Relaxed structures: Ti2AlN

One point defect at a time was put into strained Ti2AlN: N vacancy; Al vacancy; Ti vacancy. The perfect cell has 32 atoms. Its lattice was held, and the atoms relaxed.

Ti2AlN (Cmcm), under -0.5% of biaxial strain in the (10-10) plane (on the ordered crystal's own axes), relaxed in PBEsol:
{"group": "Cmcm", "cell": {"a": 2.95, "b": 5.149, "c": 13.459}, "sites": [["Al", "4c", 0, 0.335, 0.25], ["N", "4a", 0, 0, 0], ["Ti", "8f", 0, 0.3331, 0.5852]]}

A neutral N vacancy in Ti2AlN (Cmcm), under -0.5% of biaxial strain in the (10-10) plane (on the ordered crystal's own axes), 32-atom cell, relaxed in PBEsol:
{"group": "C2/m", "cell": {"a": 10.297, "b": 5.9, "c": 14.41, "beta": 110.93}, "sites": [["Al", "4i", 0.0415, 0.5, 0.7493], ["Al", "4i", 0.0435, 0, 0.75], ["Al", "8j", 0.2079, 0.2508, 0.2499], ["N", "2b", 0, 0.5, 0], ["N", "4e", 0.25, 0.25, 0], ["N", "4h", 0, 0.2506, 0.5], ["N", "4i", 0.2498, 0.5, 0.5001], ["Ti", "4i", 0.1258, 0, 0.5844], ["Ti", "4i", 0.1261, 0.5, 0.5853], ["Ti", "4i", 0.2081, 0.5, 0.0834], ["Ti", "4i", 0.2156, 0, 0.0867], ["Ti", "8j", 0.0423, 0.2565, 0.9134], ["Ti", "8j", 0.124, 0.25, 0.4146]]}

A neutral Al vacancy in Ti2AlN (Cmcm), under -0.5% of biaxial strain in the (10-10) plane (on the ordered crystal's own axes), 32-atom cell, relaxed in PBEsol:
{"group": "Fmm2", "cell": {"a": 5.9, "b": 26.919, "c": 10.297}, "sites": [["Al", "4a", 0, 0, 0.2058], ["Al", "8b", 0.25, 0.25, 0.2924], ["Al", "8c", 0, 0.2499, 0.0426], ["Al", "8d", 0.248, 0, 0.9581], ["N", "8c", 0, 0.1231, 0.3751], ["N", "8c", 0, 0.1244, 0.8753], ["N", "16e", 0.2496, 0.1244, 0.1249], ["Ti", "8c", 0, 0.0817, 0.5427], ["Ti", "8c", 0, 0.0822, 0.0415], ["Ti", "8c", 0, 0.1668, 0.7084], ["Ti", "8c", 0, 0.1669, 0.2086], ["Ti", "16e", 0.2484, 0.0817, 0.791], ["Ti", "16e", 0.2498, 0.1669, 0.4585]]}

A neutral Ti vacancy in Ti2AlN (Cmcm), under -0.5% of biaxial strain in the (10-10) plane (on the ordered crystal's own axes), 32-atom cell, relaxed in PBEsol:
31
Lattice="5.9001 0 0 2.95 0 5.1486 -2.95 -13.4593 0" pbc="T T T"
Al 1.475 -10.121 0.849
Ti 1.475 -1.109 0.832
Al -1.475 -10.111 0.873
Ti 1.475 -5.584 0.863
Ti 4.425 -5.593 0.859
Ti 0.026 -12.385 1.699
Ti 2.924 -12.385 1.699
Ti -0.002 -7.88 1.715
Ti 2.952 -7.88 1.715
Al 2.974 -3.336 1.712
Al 5.876 -3.336 1.712
N 1.475 -13.43 2.634
N 1.475 -6.74 2.577
N 4.425 -6.726 2.575
N 1.475 -0.036 2.572
Al -0.016 -10.109 3.412
Al 2.966 -10.109 3.412
Ti 2.945 -5.585 3.434
Ti 5.905 -5.585 3.434
Ti 2.97 -1.107 3.446
Ti 5.88 -1.107 3.446
Ti 4.425 -12.381 4.317
Ti 1.475 -12.26 4.29
Ti 1.475 -7.9 4.29
Ti 4.425 -7.876 4.287
Al 4.425 -3.339 4.297
Al 7.375 -3.333 4.333
N 0.047 -13.431 5.119
N 2.903 -13.431 5.119
N 2.949 -6.73 5.147
N 5.901 -6.73 5.147
